Relaxed structures: Ca3Y3AgS8

One point defect at a time was put into Ca3Y3AgS8: S vacancy (6-fold site); Ca vacancy; Y vacancy. The perfect cell has 30 atoms. Its lattice was held, and the atoms relaxed.

Ca3Y3AgS8 (R-3m), relaxed in HSE06:
{"group": "R-3m", "cell": {"a": 7.881, "c": 19.492}, "sites": [["Ag", "3a", 0, 0, 0], ["Ca", "9d", 0, 0.5, 0.5], ["S", "6c", 0, 0, 0.2525], ["S", "18h", 0.0094, 0.5047, 0.2532], ["Y", "9e", 0, 0.5, 0]]}

Ca3Y3AgS8 (R-3m), relaxed in r2SCAN+rVV10:
{"group": "R-3m", "cell": {"a": 7.861, "c": 19.395}, "sites": [["Ag", "3a", 0, 0, 0], ["Ca", "9d", 0, 0.5, 0.5], ["S", "6c", 0, 0, 0.2521], ["S", "18h", 0.0088, 0.5044, 0.2527], ["Y", "9e", 0, 0.5, 0]]}

A neutral S vacancy (6-fold site) in Ca3Y3AgS8 (R-3m), 30-atom cell, relaxed in HSE06:
{"group": "R3m", "cell": {"a": 7.881, "c": 38.984}, "sites": [["Ag", "3a", 0, 0, 0.0007], ["Ag", "3a", 0, 0, 0.5002], ["Ca", "9b", 0.0005, 0.5002, 0.7501], ["Ca", "9b", 0.1686, 0.3372, 0.5826], ["S", "3a", 0, 0, 0.127], ["S", "3a", 0, 0, 0.3736], ["S", "3a", 0, 0, 0.6256], ["S", "9b", 0.0097, 0.5049, 0.8735], ["S", "9b", 0.0099, 0.5049, 0.3733], ["S", "9b", 0.1708, 0.3416, 0.9597], ["S", "9b", 0.1716, 0.3433, 0.4603], ["Y", "9b", 0.0024, 0.5012, 0.5004], ["Y", "9b", 0.1669, 0.3337, 0.333]]}

A neutral S vacancy (6-fold site) in Ca3Y3AgS8 (R-3m), 30-atom cell, relaxed in PBEsol:
{"group": "R3m", "cell": {"a": 7.79, "c": 38.528}, "sites": [["Ag", "3a", 0, 0, 0.4896], ["Ag", "3a", 0, 0, 0.9894], ["Ca", "9b", 0.0043, 0.5021, 0.7518], ["Ca", "9b", 0.1667, 0.3334, 0.5843], ["S", "3a", 0, 0, 0.3759], ["S", "3a", 0, 0, 0.6274], ["S", "3a", 0, 0, 0.8742], ["S", "9b", 0.0009, 0.5005, 0.374], ["S", "9b", 0.0025, 0.5013, 0.8733], ["S", "9b", 0.1748, 0.3497, 0.4597], ["S", "9b", 0.1749, 0.3497, 0.9598], ["Y", "9b", 0.167, 0.3341, 0.3351], ["Y", "9b", 0.1684, 0.3368, 0.8344]]}

A neutral S vacancy (6-fold site) in Ca3Y3AgS8 (R-3m), 30-atom cell, relaxed in r2SCAN:
{"group": "R3m", "cell": {"a": 7.89, "c": 38.959}, "sites": [["Ag", "3a", 0, 0, 0.0012], ["Ag", "3a", 0, 0, 0.5002], ["Ca", "9b", 0.0004, 0.5002, 0.7501], ["Ca", "9b", 0.1683, 0.3367, 0.5826], ["S", "3a", 0, 0, 0.1268], ["S", "3a", 0, 0, 0.3737], ["S", "3a", 0, 0, 0.6254], ["S", "9b", 0.0088, 0.5044, 0.8736], ["S", "9b", 0.0092, 0.5046, 0.3734], ["S", "9b", 0.1701, 0.3402, 0.9596], ["S", "9b", 0.1711, 0.3423, 0.4602], ["Y", "9b", 0.0024, 0.5012, 0.5003], ["Y", "9b", 0.1668, 0.3336, 0.3329]]}

A neutral S vacancy (6-fold site) in Ca3Y3AgS8 (R-3m), 30-atom cell, relaxed in r2SCAN+rVV10:
{"group": "R3m", "cell": {"a": 7.861, "c": 38.791}, "sites": [["Ag", "3a", 0, 0, 0.0013], ["Ag", "3a", 0, 0, 0.5], ["Ca", "9b", 0.0005, 0.5002, 0.7501], ["Ca", "9b", 0.1685, 0.3371, 0.5826], ["S", "3a", 0, 0, 0.1268], ["S", "3a", 0, 0, 0.3738], ["S", "3a", 0, 0, 0.6253], ["S", "9b", 0.0089, 0.5045, 0.8738], ["S", "9b", 0.0096, 0.5048, 0.3736], ["S", "9b", 0.1702, 0.3404, 0.9594], ["S", "9b", 0.1713, 0.3426, 0.46], ["Y", "9b", 0.0027, 0.5013, 0.5004], ["Y", "9b", 0.1668, 0.3337, 0.333]]}

A neutral Ca vacancy in Ca3Y3AgS8 (R-3m), 30-atom cell, spin-polarized, relaxed in HSE06:
{"group": "C2/m", "cell": {"a": 13.65, "b": 7.881, "c": 13.768, "beta": 109.3}, "sites": [["Ag", "4i", 0.2435, 0.5, 0.7461], ["Ca", "2d", 0, 0.5, 0.5], ["Ca", "4e", 0.25, 0.25, 0], ["Ca", "4f", 0.25, 0.25, 0.5], ["S", "4i", 0.1066, 0.5, 0.8778], ["S", "4i", 0.112, 0, 0.3774], ["S", "4i", 0.1226, 0, 0.869], ["S", "4i", 0.1251, 0.5, 0.3711], ["S", "8j", 0.1266, 0.262, 0.6338], ["S", "8j", 0.144, 0.2418, 0.145], ["Y", "4i", 0.2433, 0, 0.7475], ["Y", "8j", 0.0045, 0.2468, 0.2429]]}

A neutral Ca vacancy in Ca3Y3AgS8 (R-3m), 30-atom cell, spin-polarized, relaxed in PBEsol (doubtful):
{"group": "C2/m", "cell": {"a": 13.493, "b": 7.79, "c": 13.608, "beta": 109.3}, "sites": [["Ag", "4i", 0.2445, 0.5, 0.746], ["Ca", "2d", 0, 0.5, 0.5], ["Ca", "4e", 0.25, 0.25, 0], ["Ca", "4f", 0.25, 0.25, 0.5], ["S", "4i", 0.1091, 0.5, 0.8776], ["S", "4i", 0.1134, 0, 0.3775], ["S", "4i", 0.1225, 0, 0.8705], ["S", "4i", 0.1249, 0.5, 0.3714], ["S", "8j", 0.1259, 0.2599, 0.6326], ["S", "8j", 0.1417, 0.2417, 0.1427], ["Y", "4i", 0.2445, 0, 0.7488], ["Y", "8j", 0.004, 0.2469, 0.2434]]}

A neutral Ca vacancy in Ca3Y3AgS8 (R-3m), 30-atom cell, spin-polarized, relaxed in r2SCAN:
{"group": "C2/m", "cell": {"a": 13.666, "b": 7.89, "c": 13.762, "beta": 109.33}, "sites": [["Ag", "4i", 0.2443, 0.5, 0.7468], ["Ca", "2d", 0, 0.5, 0.5], ["Ca", "4e", 0.25, 0.25, 0], ["Ca", "4f", 0.25, 0.25, 0.5], ["S", "4i", 0.1086, 0.5, 0.8774], ["S", "4i", 0.1136, 0, 0.3769], ["S", "4i", 0.1228, 0, 0.8697], ["S", "4i", 0.125, 0.5, 0.3714], ["S", "8j", 0.1262, 0.2606, 0.6331], ["S", "8j", 0.1424, 0.2429, 0.1433], ["Y", "4i", 0.2439, 0, 0.7481], ["Y", "8j", 0.0042, 0.2468, 0.2428]]}

A neutral Ca vacancy in Ca3Y3AgS8 (R-3m), 30-atom cell, spin-polarized, relaxed in r2SCAN+rVV10:
{"group": "C2/m", "cell": {"a": 13.616, "b": 7.861, "c": 13.704, "beta": 109.34}, "sites": [["Ag", "4i", 0.245, 0, 0.2471], ["Ca", "2a", 0, 0, 0], ["Ca", "4e", 0.25, 0.25, 0], ["Ca", "4f", 0.25, 0.25, 0.5], ["S", "4i", 0.1089, 0, 0.378], ["S", "4i", 0.1133, 0.5, 0.8776], ["S", "4i", 0.1228, 0.5, 0.3705], ["S", "4i", 0.1249, 0, 0.8714], ["S", "8j", 0.1265, 0.2398, 0.133], ["S", "8j", 0.1412, 0.2577, 0.642], ["Y", "4i", 0.2446, 0.5, 0.2489], ["Y", "8j", 0.0038, 0.2533, 0.7428]]}

A neutral Y vacancy in Ca3Y3AgS8 (R-3m), 30-atom cell, spin-polarized, relaxed in HSE06:
{"group": "C2/m", "cell": {"a": 13.65, "b": 7.881, "c": 13.768, "beta": 109.3}, "sites": [["Ag", "2a", 0, 0, 0], ["Ag", "2d", 0, 0.5, 0.5], ["Ca", "4i", 0.2491, 0.5, 0.7454], ["Ca", "8j", 0.0012, 0.2457, 0.2621], ["S", "4i", 0.1254, 0.5, 0.8794], ["S", "4i", 0.1307, 0, 0.3775], ["S", "4i", 0.1416, 0, 0.8724], ["S", "4i", 0.1474, 0.5, 0.3656], ["S", "8j", 0.1127, 0.2852, 0.6073], ["S", "8j", 0.1155, 0.2383, 0.1112], ["Y", "2b", 0, 0.5, 0], ["Y", "4e", 0.25, 0.25, 0], ["Y", "4f", 0.25, 0.25, 0.5]]}

A neutral Y vacancy in Ca3Y3AgS8 (R-3m), 30-atom cell, spin-polarized, relaxed in PBEsol:
{"group": "C2/m", "cell": {"a": 13.493, "b": 7.79, "c": 13.608, "beta": 109.3}, "sites": [["Ag", "2a", 0, 0, 0], ["Ag", "2d", 0, 0.5, 0.5], ["Ca", "4i", 0.2494, 0.5, 0.7455], ["Ca", "8j", 0.0014, 0.2464, 0.261], ["S", "4i", 0.1253, 0.5, 0.8785], ["S", "4i", 0.1295, 0, 0.3779], ["S", "4i", 0.1395, 0, 0.8722], ["S", "4i", 0.1477, 0.5, 0.3643], ["S", "8j", 0.1129, 0.282, 0.6081], ["S", "8j", 0.1167, 0.2398, 0.1129], ["Y", "2b", 0, 0.5, 0], ["Y", "4e", 0.25, 0.25, 0], ["Y", "4f", 0.25, 0.25, 0.5]]}

A neutral Y vacancy in Ca3Y3AgS8 (R-3m), 30-atom cell, spin-polarized, relaxed in r2SCAN:
{"group": "C2/m", "cell": {"a": 13.666, "b": 7.89, "c": 13.762, "beta": 109.33}, "sites": [["Ag", "2a", 0, 0, 0], ["Ag", "2d", 0, 0.5, 0.5], ["Ca", "4i", 0.2494, 0.5, 0.7458], ["Ca", "8j", 0.0013, 0.2457, 0.2617], ["S", "4i", 0.1254, 0.5, 0.8789], ["S", "4i", 0.1303, 0, 0.3773], ["S", "4i", 0.1395, 0, 0.8728], ["S", "4i", 0.1462, 0.5, 0.3658], ["S", "8j", 0.1135, 0.2833, 0.6084], ["S", "8j", 0.1166, 0.24, 0.1125], ["Y", "2b", 0, 0.5, 0], ["Y", "4e", 0.25, 0.25, 0], ["Y", "4f", 0.25, 0.25, 0.5]]}

A neutral Y vacancy in Ca3Y3AgS8 (R-3m), 30-atom cell, spin-polarized, relaxed in r2SCAN+rVV10:
{"group": "C2/m", "cell": {"a": 13.616, "b": 7.861, "c": 13.704, "beta": 109.34}, "sites": [["Ag", "2a", 0, 0, 0], ["Ag", "2d", 0, 0.5, 0.5], ["Ca", "4i", 0.2493, 0.5, 0.7456], ["Ca", "8j", 0.0013, 0.2457, 0.2613], ["S", "4i", 0.1253, 0.5, 0.8786], ["S", "4i", 0.1299, 0, 0.3776], ["S", "4i", 0.1394, 0, 0.8722], ["S", "4i", 0.1464, 0.5, 0.3649], ["S", "8j", 0.1133, 0.2818, 0.6084], ["S", "8j", 0.1168, 0.2402, 0.1131], ["Y", "2b", 0, 0.5, 0], ["Y", "4e", 0.25, 0.25, 0], ["Y", "4f", 0.25, 0.25, 0.5]]}
